Relaxed structures: AlAs

In AlAs, every Al atom was replaced by Ga or In. Each began in the structure of AlAs, and the atoms and the lattice relaxed within its symmetry.

AlAs (P63/mmc), relaxed in PBE+D3(BJ) (VASP):
{"group": "P6_3/mmc", "cell": {"a": 3.726, "c": 5.938}, "sites": [["Al", "2a", 0, 0, 0], ["As", "2c", "1/3", "2/3", 0.25]]}

AlAs (P63/mmc), relaxed in BLYP (SIESTA):
{"group": "P6_3/mmc", "cell": {"a": 3.871, "c": 6.155}, "sites": [["Al", "2a", 0, 0, 0], ["As", "2c", "1/3", "2/3", 0.25]]}

GaAs (P63/mmc), relaxed in PBE+D3(BJ) (VASP):
{"group": "P6_3/mmc", "cell": {"a": 3.702, "c": 6.403}, "sites": [["As", "2c", "1/3", "2/3", 0.25], ["Ga", "2a", 0, 0, 0]]}

InAs (P63/mmc), relaxed in PBEsol (our DFT code):
{"group": "P6_3/mmc", "cell": {"a": 3.941, "c": 6.805}, "sites": [["As", "2c", "1/3", "2/3", 0.25], ["In", "2a", 0, 0, 0]]}

InAs (P63/mmc), relaxed in PBE+D3(BJ) (VASP):
{"group": "P6_3/mmc", "cell": {"a": 3.95, "c": 6.84}, "sites": [["As", "2c", "1/3", "2/3", 0.25], ["In", "2a", 0, 0, 0]]}

GaAs (P63/mmc), held on the lattice of AlAs, relaxed in PBEsol (our DFT code):
{"group": "P6_3/mmc", "cell": {"a": 3.733, "c": 5.966}, "sites": [["As", "2c", "1/3", "2/3", 0.25], ["Ga", "2a", 0, 0, 0]]}

GaAs (P63/mmc), held on the lattice of AlAs, relaxed in PBE+D3(BJ) (VASP):
{"group": "P6_3/mmc", "cell": {"a": 3.726, "c": 5.939}, "sites": [["As", "2c", "1/3", "2/3", 0.25], ["Ga", "2a", 0, 0, 0]]}
